Computed properties of InY6Li (P-6m2)

InY6Li was built from MgY6Ag (P-6m2; itself made from La3Ag by substitution) by replacing Mg by Ca, then replacing Ag by Li, then replacing Ca by In.

PBE: plane-wave DFT (our DFT code), gave the structure
PET-MAD-S 1.6: machine-learned potential, relaxed for itself
r2SCAN: meta-GGA DFT (our DFT code), relaxed for itself
PBEsol: plane-wave DFT (Quantum ESPRESSO), relaxed for itself

Computing times, on virtual CPUs of a shared Intel Xeon (Granite Rapids) server
Method | k-points | One run
PBE (our DFT code) | 6×6×6 | 29 s on 1 CPU
PBEsol (Quantum ESPRESSO) | 6×6×6 | not given
r2SCAN (our DFT code) | 6×6×6 | 63 s on 1 CPU
PET-MAD-S 1.6 | n/a | under 1 s on 1 CPU
One run is the wall time to compute the 8-atom cell from scratch, at fixed geometry with those k-points, plus any analysis of its bands, orbitals and charges, which differs between methods.

A machine-learned potential finds that this structure, once disturbed, distorts and gains at least 41 meV per atom. The density of states is a broadened average over interpolated bands, and can be 20% or more from the value at the Fermi level itself.

The crystal is hexagonal (P-6m2). Its primitive cell in POSCAR format:
InY6Li
1.0
7.0145 0 0
-3.5072 6.0747 0
0 0 5.5124
In Y Li
1 6 1
Direct
0.6667 0.3333 0
0.3418 0.1709 0.5
0.8291 0.1709 0.5
0.8291 0.6582 0.5
0.6584 0.8292 0
0.1708 0.8292 0
0.1708 0.3416 0
0.3333 0.6667 0.5

Formation energy (eV/atom): PBE gives −0.044, PET-MAD-S 1.6 gives −0.093, r2SCAN gives −0.076, PBEsol gives −0.056
Volume per atom (Å³): PBE gives 29.36, PET-MAD-S 1.6 gives 29.01, r2SCAN gives 29.47, PBEsol gives 27.94
Bulk modulus (GPa): PBE gives 39, PET-MAD-S 1.6 gives 38
Density of states at E_F (states/eV per atom): PBE gives 1.46, r2SCAN gives 1.23, PBEsol gives 1.40
Shear modulus (GPa): PBE gives 20, PET-MAD-S 1.6 gives 19
Highest phonon at Γ (cm⁻¹): PBE gives 293, PET-MAD-S 1.6 gives 294

It has no band gap in PBE, and the states at the Fermi level are mainly Y d.

At 0 K, PBE finds it unstable, with imaginary vibration at the zone centre (down to 51i cm⁻¹).